Relaxed structures: TlMnCl3

In TlMnCl3, one Mn atom in 6 was replaced by Fe, Cu or In. All runs used one cell of 30 atoms, in which the atoms and the lattice relaxed.

Fe substituting for Mn in TlMnCl3 (Pm-3m), 1 in 6, spin-polarized, relaxed in r2SCAN:
{"group": "I4/mmm", "cell": {"a": 7.064, "c": 29.853}, "sites": [["Cl", "4e", 0, 0, 0.083], ["Cl", "4e", 0, 0, 0.2499], ["Cl", "4e", 0, 0, 0.4189], ["Cl", "8h", 0.2487, 0.2487, 0.5], ["Cl", "16m", 0.2494, 0.2494, 0.334], ["Fe", "2b", 0, 0, 0.5], ["Mn", "2a", 0, 0, 0], ["Mn", "4e", 0, 0, 0.1664], ["Mn", "4e", 0, 0, 0.3338], ["Tl", "4d", 0, 0.5, 0.25], ["Tl", "8g", 0, 0.5, 0.081]]}

Fe substituting for Mn in TlMnCl3 (Pm-3m), 1 in 6, spin-polarized, relaxed in PBEsol:
{"group": "I4/mmm", "cell": {"a": 6.93, "c": 29.311}, "sites": [["Cl", "4e", 0, 0, 0.0828], ["Cl", "4e", 0, 0, 0.2501], ["Cl", "4e", 0, 0, 0.4186], ["Cl", "8h", 0.2484, 0.2484, 0.5], ["Cl", "16m", 0.2495, 0.2495, 0.3339], ["Fe", "2b", 0, 0, 0.5], ["Mn", "2a", 0, 0, 0], ["Mn", "4e", 0, 0, 0.1665], ["Mn", "4e", 0, 0, 0.334], ["Tl", "4d", 0, 0.5, 0.25], ["Tl", "8g", 0, 0.5, 0.0806]]}

Cu substituting for Mn in TlMnCl3 (Pm-3m), 1 in 6, spin-polarized, relaxed in r2SCAN:
{"group": "I4/mmm", "cell": {"a": 7.058, "c": 29.602}, "sites": [["Cl", "4e", 0, 0, 0.0832], ["Cl", "4e", 0, 0, 0.2506], ["Cl", "4e", 0, 0, 0.4208], ["Cl", "8h", 0.2477, 0.2477, 0], ["Cl", "16m", 0.2488, 0.2488, 0.3342], ["Cu", "2b", 0, 0, 0.5], ["Mn", "2a", 0, 0, 0], ["Mn", "4e", 0, 0, 0.1666], ["Mn", "4e", 0, 0, 0.3356], ["Tl", "4d", 0, 0.5, 0.25], ["Tl", "8g", 0, 0.5, 0.0796]]}

Cu substituting for Mn in TlMnCl3 (Pm-3m), 1 in 6, spin-polarized, relaxed in PBEsol:
{"group": "I4/mmm", "cell": {"a": 6.898, "c": 29.317}, "sites": [["Cl", "4e", 0, 0, 0.0843], ["Cl", "4e", 0, 0, 0.2506], ["Cl", "4e", 0, 0, 0.4201], ["Cl", "8h", 0.2422, 0.2422, 0], ["Cl", "16m", 0.2492, 0.2492, 0.3337], ["Cu", "2b", 0, 0, 0.5], ["Mn", "2a", 0, 0, 0], ["Mn", "4e", 0, 0, 0.1671], ["Mn", "4e", 0, 0, 0.3355], ["Tl", "4d", 0, 0.5, 0.25], ["Tl", "8g", 0, 0.5, 0.0818]]}

In substituting for Mn in TlMnCl3 (Pm-3m), 1 in 6, spin-polarized, relaxed in r2SCAN:
{"group": "I4/mmm", "cell": {"a": 7.163, "c": 30.333}, "sites": [["Cl", "4e", 0, 0, 0.0852], ["Cl", "4e", 0, 0, 0.2493], ["Cl", "4e", 0, 0, 0.4111], ["Cl", "8h", 0.2389, 0.2389, 0], ["Cl", "16m", 0.2497, 0.2497, 0.1683], ["In", "2b", 0, 0, 0.5], ["Mn", "2a", 0, 0, 0], ["Mn", "4e", 0, 0, 0.1669], ["Mn", "4e", 0, 0, 0.3305], ["Tl", "4d", 0, 0.5, 0.25], ["Tl", "8g", 0, 0.5, 0.0872]]}

In substituting for Mn in TlMnCl3 (Pm-3m), 1 in 6, spin-polarized, relaxed in PBEsol:
{"group": "I4/mmm", "cell": {"a": 7.051, "c": 29.8}, "sites": [["Cl", "4e", 0, 0, 0.0852], ["Cl", "4e", 0, 0, 0.2492], ["Cl", "4e", 0, 0, 0.4102], ["Cl", "8h", 0.237, 0.237, 0], ["Cl", "16m", 0.2495, 0.2495, 0.1685], ["In", "2b", 0, 0, 0.5], ["Mn", "2a", 0, 0, 0], ["Mn", "4e", 0, 0, 0.1667], ["Mn", "4e", 0, 0, 0.33], ["Tl", "4d", 0, 0.5, 0.25], ["Tl", "8g", 0, 0.5, 0.0877]]}
